Relaxed structures: InAl3PAs3

A uniaxial stress strained InAl3PAs3 along [001]. Positive strain is tensile. Indices refer to the conventional cell of the ordered crystal (Pmm2). On the tetragonal axes of the simpler crystal in which Al and In aren't told apart, [001] is of the type <001>. The atoms and the rest of the lattice relaxed, so that the only stress is the imposed one.

InAl3PAs3 (Pmm2), relaxed in HSE06 (VASP):
{"group": "Pmm2", "cell": {"a": 4.046, "b": 4.046, "c": 11.471}, "sites": [["Al", "1a", 0, 0, 0.9936], ["Al", "1d", 0.5, 0.5, 0.2389], ["Al", "1d", 0.5, 0.5, 0.7652], ["As", "1b", 0, 0.5, 0.3598], ["As", "1c", 0.5, 0, 0.1162], ["As", "1c", 0.5, 0, 0.6445], ["In", "1a", 0, 0, 0.5023], ["P", "1b", 0, 0.5, 0.8795]]}

InAl3PAs3 (Pmm2), relaxed in PBEsol (VASP):
{"group": "Pmm2", "cell": {"a": 4.05, "b": 4.05, "c": 11.439}, "sites": [["Al", "1a", 0, 0, 0.9932], ["Al", "1d", 0.5, 0.5, 0.239], ["Al", "1d", 0.5, 0.5, 0.7654], ["As", "1b", 0, 0.5, 0.3601], ["As", "1c", 0.5, 0, 0.116], ["As", "1c", 0.5, 0, 0.6445], ["In", "1a", 0, 0, 0.5024], ["P", "1b", 0, 0.5, 0.8793]]}

InAl3PAs3 (Pmm2), -0.8% uniaxial strain along [001], relaxed in HSE06 (VASP):
{"group": "Pmm2", "cell": {"a": 4.056, "b": 4.057, "c": 11.379}, "sites": [["Al", "1a", 0, 0, 0.9935], ["Al", "1d", 0.5, 0.5, 0.2388], ["Al", "1d", 0.5, 0.5, 0.7654], ["As", "1b", 0, 0.5, 0.3597], ["As", "1c", 0.5, 0, 0.1161], ["As", "1c", 0.5, 0, 0.6447], ["In", "1a", 0, 0, 0.5023], ["P", "1b", 0, 0.5, 0.8795]]}

InAl3PAs3 (Pmm2), -0.8% uniaxial strain along [001], relaxed in PBEsol (VASP):
{"group": "Pmm2", "cell": {"a": 4.061, "b": 4.062, "c": 11.348}, "sites": [["Al", "1a", 0, 0, 0.9931], ["Al", "1d", 0.5, 0.5, 0.2388], ["Al", "1d", 0.5, 0.5, 0.7655], ["As", "1b", 0, 0.5, 0.36], ["As", "1c", 0.5, 0, 0.1159], ["As", "1c", 0.5, 0, 0.6448], ["In", "1a", 0, 0, 0.5025], ["P", "1b", 0, 0.5, 0.8794]]}

InAl3PAs3 (Pmm2), -0.8% uniaxial strain along [001], relaxed in r2SCAN (VASP):
{"group": "Pmm2", "cell": {"a": 4.059, "b": 4.059, "c": 11.375}, "sites": [["Al", "1a", 0, 0, 0.9935], ["Al", "1d", 0.5, 0.5, 0.2386], ["Al", "1d", 0.5, 0.5, 0.7655], ["As", "1b", 0, 0.5, 0.3593], ["As", "1c", 0.5, 0, 0.116], ["As", "1c", 0.5, 0, 0.6452], ["In", "1a", 0, 0, 0.5023], ["P", "1b", 0, 0.5, 0.8796]]}

InAl3PAs3 (Pmm2), -1.6% uniaxial strain along [001], relaxed in HSE06 (VASP):
{"group": "Pmm2", "cell": {"a": 4.067, "b": 4.068, "c": 11.287}, "sites": [["Al", "1a", 0, 0, 0.9934], ["Al", "1d", 0.5, 0.5, 0.2386], ["Al", "1d", 0.5, 0.5, 0.7656], ["As", "1b", 0, 0.5, 0.3596], ["As", "1c", 0.5, 0, 0.1159], ["As", "1c", 0.5, 0, 0.6449], ["In", "1a", 0, 0, 0.5024], ["P", "1b", 0, 0.5, 0.8795]]}

InAl3PAs3 (Pmm2), -1.6% uniaxial strain along [001], relaxed in PBEsol (VASP):
{"group": "Pmm2", "cell": {"a": 4.073, "b": 4.073, "c": 11.256}, "sites": [["Al", "1a", 0, 0, 0.993], ["Al", "1d", 0.5, 0.5, 0.2387], ["Al", "1d", 0.5, 0.5, 0.7657], ["As", "1b", 0, 0.5, 0.3598], ["As", "1c", 0.5, 0, 0.1158], ["As", "1c", 0.5, 0, 0.645], ["In", "1a", 0, 0, 0.5025], ["P", "1b", 0, 0.5, 0.8794]]}

InAl3PAs3 (Pmm2), -1.6% uniaxial strain along [001], relaxed in r2SCAN (VASP):
{"group": "Pmm2", "cell": {"a": 4.07, "b": 4.07, "c": 11.284}, "sites": [["Al", "1a", 0, 0, 0.9935], ["Al", "1d", 0.5, 0.5, 0.2385], ["Al", "1d", 0.5, 0.5, 0.7656], ["As", "1b", 0, 0.5, 0.3591], ["As", "1c", 0.5, 0, 0.1159], ["As", "1c", 0.5, 0, 0.6454], ["In", "1a", 0, 0, 0.5024], ["P", "1b", 0, 0.5, 0.8796]]}

InAl3PAs3 (Pmm2), -2.4% uniaxial strain along [001], relaxed in HSE06 (VASP):
{"group": "Pmm2", "cell": {"a": 4.079, "b": 4.079, "c": 11.196}, "sites": [["Al", "1a", 0, 0, 0.9933], ["Al", "1d", 0.5, 0.5, 0.2385], ["Al", "1d", 0.5, 0.5, 0.7657], ["As", "1b", 0, 0.5, 0.3595], ["As", "1c", 0.5, 0, 0.1158], ["As", "1c", 0.5, 0, 0.6452], ["In", "1a", 0, 0, 0.5024], ["P", "1b", 0, 0.5, 0.8796]]}

InAl3PAs3 (Pmm2), -2.4% uniaxial strain along [001], relaxed in PBEsol (VASP):
{"group": "Pmm2", "cell": {"a": 4.084, "b": 4.085, "c": 11.165}, "sites": [["Al", "1a", 0, 0, 0.9929], ["Al", "1d", 0.5, 0.5, 0.2386], ["Al", "1d", 0.5, 0.5, 0.7659], ["As", "1b", 0, 0.5, 0.3597], ["As", "1c", 0.5, 0, 0.1157], ["As", "1c", 0.5, 0, 0.6452], ["In", "1a", 0, 0, 0.5026], ["P", "1b", 0, 0.5, 0.8794]]}

InAl3PAs3 (Pmm2), -2.4% uniaxial strain along [001], relaxed in r2SCAN (VASP):
{"group": "Pmm2", "cell": {"a": 4.081, "b": 4.081, "c": 11.192}, "sites": [["Al", "1a", 0, 0, 0.9934], ["Al", "1d", 0.5, 0.5, 0.2384], ["Al", "1d", 0.5, 0.5, 0.7658], ["As", "1b", 0, 0.5, 0.359], ["As", "1c", 0.5, 0, 0.1158], ["As", "1c", 0.5, 0, 0.6456], ["In", "1a", 0, 0, 0.5024], ["P", "1b", 0, 0.5, 0.8796]]}

InAl3PAs3 (Pmm2), -2.4% uniaxial strain along [001], other dimensions held, relaxed in HSE06 (VASP):
{"group": "Pmm2", "cell": {"a": 4.046, "b": 4.046, "c": 11.196}, "sites": [["Al", "1a", 0, 0, 0.9933], ["Al", "1d", 0.5, 0.5, 0.2385], ["Al", "1d", 0.5, 0.5, 0.7657], ["As", "1b", 0, 0.5, 0.3594], ["As", "1c", 0.5, 0, 0.1159], ["As", "1c", 0.5, 0, 0.6451], ["In", "1a", 0, 0, 0.5024], ["P", "1b", 0, 0.5, 0.8796]]}

InAl3PAs3 (Pmm2), -2.4% uniaxial strain along [001], other dimensions held, relaxed in PBEsol (VASP):
{"group": "Pmm2", "cell": {"a": 4.05, "b": 4.05, "c": 11.165}, "sites": [["Al", "1a", 0, 0, 0.9929], ["Al", "1d", 0.5, 0.5, 0.2386], ["Al", "1d", 0.5, 0.5, 0.7659], ["As", "1b", 0, 0.5, 0.3597], ["As", "1c", 0.5, 0, 0.1157], ["As", "1c", 0.5, 0, 0.6452], ["In", "1a", 0, 0, 0.5026], ["P", "1b", 0, 0.5, 0.8794]]}

InAl3PAs3 (Pmm2), -2.4% uniaxial strain along [001], other dimensions held, relaxed in r2SCAN (VASP):
{"group": "Pmm2", "cell": {"a": 4.048, "b": 4.048, "c": 11.192}, "sites": [["Al", "1a", 0, 0, 0.9934], ["Al", "1d", 0.5, 0.5, 0.2384], ["Al", "1d", 0.5, 0.5, 0.7658], ["As", "1b", 0, 0.5, 0.359], ["As", "1c", 0.5, 0, 0.1158], ["As", "1c", 0.5, 0, 0.6455], ["In", "1a", 0, 0, 0.5024], ["P", "1b", 0, 0.5, 0.8796]]}
